Relaxed structures: Sn2HfGeN4

The amount of Sb in Sn2HfGeN4 was varied, by putting it in place of one Sn atom (site 1 of 2) in cells of 32 and 16 atoms. In each cell the atoms and the lattice relaxed.

Sn2HfGeN4 (Cm), relaxed in PBEsol (VASP):
{"group": "Cm", "cell": {"a": 9.396, "b": 5.806, "c": 5.278, "beta": 122.8}, "sites": [["Ge", "2a", 0.3827, 0, 0.8885], ["Hf", "2a", 0.1155, 0.5, 0.6179], ["N", "2a", 0.1066, 0.5, 0.2256], ["N", "2a", 0.378, 0, 0.5371], ["N", "4b", 0.2562, 0.239, 0.919], ["Sn", "2a", 0.1378, 0, 0.0943], ["Sn", "2a", 0.3669, 0.5, 0.2986]]}

Sb substituting for Sn (site 1 of 2) in Sn2HfGeN4 (Cm), 12.5% Sb, spin-polarized, relaxed in PBEsol (VASP):
32
Lattice="-2.9439 5.7957 4.3662 -2.9439 -5.7957 4.3662 3.6752 0 8.6368" pbc="T T T"
Ge 1.095 0 3.816
N -1.891 -2.952 4.312
N -1.891 2.952 4.312
Sn -2.212 0 5.116
N 0.028 0 5.295
Sn -0.679 -2.862 6.223
Sn -0.679 2.862 6.223
N -2.216 -4.439 6.89
N -2.252 -1.393 6.917
N -2.252 1.393 6.917
N -2.216 4.439 6.89
Hf -3.648 -2.907 7.034
Hf 1.133 0 7.018
Hf -3.648 2.907 7.034
Ge -1.896 0 8.14
N -0.094 0 8.64
Sn -0.348 -2.906 9.466
Sn -0.348 2.906 9.466
Sb -5.104 0 9.554
N -2.958 0 9.65
Sn 1.165 0 10.539
N -0.392 -1.515 11.248
N -0.392 1.515 11.248
N -0.398 -4.295 11.266
Hf -1.792 0 11.348
N -0.398 4.295 11.266
Ge -0.037 -2.9 12.479
Ge -0.037 2.9 12.479
N -2.976 0 12.989
N -1.089 -2.892 13.98
N -1.089 2.892 13.98
Sn -1.779 0 14.903

Sb substituting for Sn (site 1 of 2) in Sn2HfGeN4 (Cm), 25% Sb, relaxed in PBEsol (VASP):
16
Lattice="4.7737 -2.8962 -0.0453 4.7737 2.8962 -0.0453 -1.1 2.8962 8.6634" pbc="T T T"
Sb 0.745 0 0.81
N 2.922 0 0.937
Sn 7.101 0 1.801
N 0.73 1.356 2.514
N 5.504 1.541 2.469
Hf 4.1 0 2.599
Ge 5.868 2.896 3.763
N 2.914 0 4.233
Sn 2.574 2.896 5.065
N 4.803 2.896 5.242
Sn 4.104 0 6.15
N 2.536 1.497 6.871
N 2.536 4.295 6.871
Hf 5.89 2.896 6.971
Ge 2.871 2.896 8.08
N 4.672 2.896 8.607
